Relaxed structures: BeCdSSe

One point defect at a time was put into BeCdSSe: Be vacancy; Be-on-Cd antisite; S interstitial. The perfect cell has 36 atoms. Its lattice was held, and the atoms relaxed.

A neutral Be vacancy in BeCdSSe (P3m1), 36-atom cell, relaxed in r2SCAN:
{"group": "R3m", "cell": {"a": 11.49, "c": 19.86}, "sites": [["Be", "3a", 0, 0, 0.2204], ["Be", "3a", 0, 0, 0.5526], ["Be", "18c", 0.0153, 0.3445, 0.8853], ["Cd", "9b", 0.1039, 0.2077, 0.0643], ["Cd", "9b", 0.1077, 0.5538, 0.3994], ["Cd", "9b", 0.111, 0.5555, 0.068], ["S", "9b", 0.0787, 0.5394, 0.5214], ["S", "9b", 0.1093, 0.2187, 0.1905], ["S", "9b", 0.1104, 0.2208, 0.5254], ["Se", "3a", 0, 0, 0.3325], ["Se", "3a", 0, 0, 0.6672], ["Se", "3a", 0, 0, 0.9872], ["Se", "18c", 0.0034, 0.3347, 0.9984]]}

A neutral Be vacancy in BeCdSSe (P3m1), 36-atom cell, relaxed in PBEsol:
{"group": "R3m", "cell": {"a": 11.381, "c": 19.709}, "sites": [["Be", "3a", 0, 0, 0.2199], ["Be", "3a", 0, 0, 0.5528], ["Be", "18c", 0.0125, 0.3426, 0.8847], ["Cd", "9b", 0.1023, 0.2046, 0.0645], ["Cd", "9b", 0.107, 0.5535, 0.4001], ["Cd", "9b", 0.1103, 0.5552, 0.0682], ["S", "9b", 0.0823, 0.5412, 0.5223], ["S", "9b", 0.1096, 0.2191, 0.1905], ["S", "9b", 0.1109, 0.2218, 0.5259], ["Se", "3a", 0, 0, 0.3327], ["Se", "3a", 0, 0, 0.6673], ["Se", "3a", 0, 0, 0.984], ["Se", "18c", 0.0036, 0.3342, 0.9984]]}

A neutral Be-on-Cd antisite in BeCdSSe (P3m1), 36-atom cell, relaxed in r2SCAN:
{"group": "R3m", "cell": {"a": 11.49, "c": 19.86}, "sites": [["Be", "3a", 0, 0, 0.4975], ["Be", "9b", 0.2192, 0.1096, 0.3365], ["Be", "9b", 0.2195, 0.1097, 0.6603], ["Be", "9b", 0.2219, 0.111, 0.9994], ["Cd", "3a", 0, 0, 0.1779], ["Cd", "3a", 0, 0, 0.8419], ["Cd", "18c", 0.0001, 0.3363, 0.175], ["S", "3a", 0, 0, 0.3037], ["S", "3a", 0, 0, 0.6157], ["S", "3a", 0, 0, 0.9681], ["S", "18c", 0.002, 0.3334, 0.9687], ["Se", "9b", 0.2011, 0.1006, 0.4505], ["Se", "9b", 0.2194, 0.1097, 0.7724], ["Se", "9b", 0.2217, 0.1108, 0.1106]]}

A neutral Be-on-Cd antisite in BeCdSSe (P3m1), 36-atom cell, relaxed in PBEsol:
{"group": "R3m", "cell": {"a": 11.381, "c": 19.709}, "sites": [["Be", "3a", 0, 0, 0.8325], ["Be", "9b", 0.2193, 0.1096, 0.9928], ["Be", "9b", 0.2196, 0.1098, 0.6694], ["Be", "9b", 0.222, 0.111, 0.3319], ["Cd", "3a", 0, 0, 0.1757], ["Cd", "3a", 0, 0, 0.5119], ["Cd", "18c", 0.0027, 0.3334, 0.8421], ["S", "3a", 0, 0, 0.3016], ["S", "3a", 0, 0, 0.6375], ["S", "3a", 0, 0, 0.949], ["S", "18c", 0, 0.3353, 0.9689], ["Se", "9b", 0.2008, 0.1004, 0.7839], ["Se", "9b", 0.2194, 0.1097, 0.1055], ["Se", "9b", 0.2214, 0.1107, 0.4437]]}

A neutral S interstitial in BeCdSSe (P3m1), 36-atom cell, relaxed in r2SCAN:
37
Lattice="-5.7452 -3.317 6.6201 -5.7452 3.317 -6.6201 0 -6.634 -6.6201" pbc="T T T"
Cd -5.51 -3.364 -9.781
S -6.709 0.211 -7.459
S -5.684 -3.353 -7.28
Be -7.604 -4.265 -6.67
Be -3.778 -4.363 -6.618
Be -5.481 -1.315 -6.63
Se -1.781 -7.627 -4.633
Se -7.439 -4.558 -4.484
Se -11.217 -4.519 -4.538
Se -3.699 -4.341 -4.415
Se -5.813 -1.23 -4.398
Se -9.541 -1.346 -4.342
Cd -1.586 -3.387 -3.266
Cd -7.722 0.14 -3.336
Cd -7.478 -6.78 -3.168
Cd -3.865 -0.193 -3.162
Cd -3.663 -6.579 -3.149
Cd -9.338 -3.557 -3.02
Cd -5.643 -3.392 -2.988
S -7.671 0.307 -0.762
S -7.579 -6.848 -0.658
S -3.726 -6.596 -0.657
S -4.068 0.269 -0.687
S -9.423 -3.758 -0.6
S -5.939 -3.78 -0.603
S -3.067 -2.989 -0.639
Be -5.574 -7.742 -0.103
Be -7.675 -4.749 -0.055
Be -4.16 -4.635 0.063
Be -9.458 -0.35 0.105
Be -5.901 -0.226 0.079
Be -3.431 -1.313 0.601
Se -5.438 -1.262 1.888
Se -9.39 -1.228 2.089
Se -7.603 -4.432 2.221
Cd -5.65 -3.447 3.526
S -5.445 -3.059 5.916

A neutral S interstitial in BeCdSSe (P3m1), 36-atom cell, relaxed in PBEsol:
37
Lattice="-5.6906 -3.2855 6.5696 -5.6906 3.2855 -6.5696 0 -6.5709 -6.5696" pbc="T T T"
Cd -5.44 -3.348 -9.697
S -6.639 0.244 -7.389
S -5.632 -3.314 -7.224
Be -3.747 -4.302 -6.562
Be -7.55 -4.229 -6.646
Be -5.439 -1.289 -6.587
Se -7.3 -4.563 -4.475
Se -11.038 -4.493 -4.518
Se -3.616 -4.265 -4.367
Se -5.802 -1.241 -4.373
Se -9.438 -1.351 -4.314
Cd -7.665 0.192 -3.329
Cd -3.621 -6.52 -3.164
Cd -1.48 -3.35 -3.237
Cd -7.443 -6.751 -3.131
Cd -3.871 -0.255 -3.095
Cd -9.168 -3.546 -2.997
Cd -5.563 -3.375 -2.941
S -7.635 0.308 -0.779
S -3.705 -6.536 -0.679
S -3.062 -2.957 -0.656
S -4.044 0.28 -0.663
S -7.506 -6.761 -0.642
S -9.339 -3.666 -0.588
S -5.887 -3.691 -0.568
Be -5.521 -7.653 -0.128
Be -7.611 -4.685 -0.04
Be -4.125 -4.593 0.059
Be -9.4 -0.369 0.1
Be -5.878 -0.175 0.112
Be -3.441 -1.315 0.613
Se -5.392 -1.279 1.881
Se -1.727 -0.955 1.907
Se -9.31 -1.28 2.07
Se -7.542 -4.379 2.211
Cd -5.582 -3.438 3.521
S -5.457 -3.049 5.894
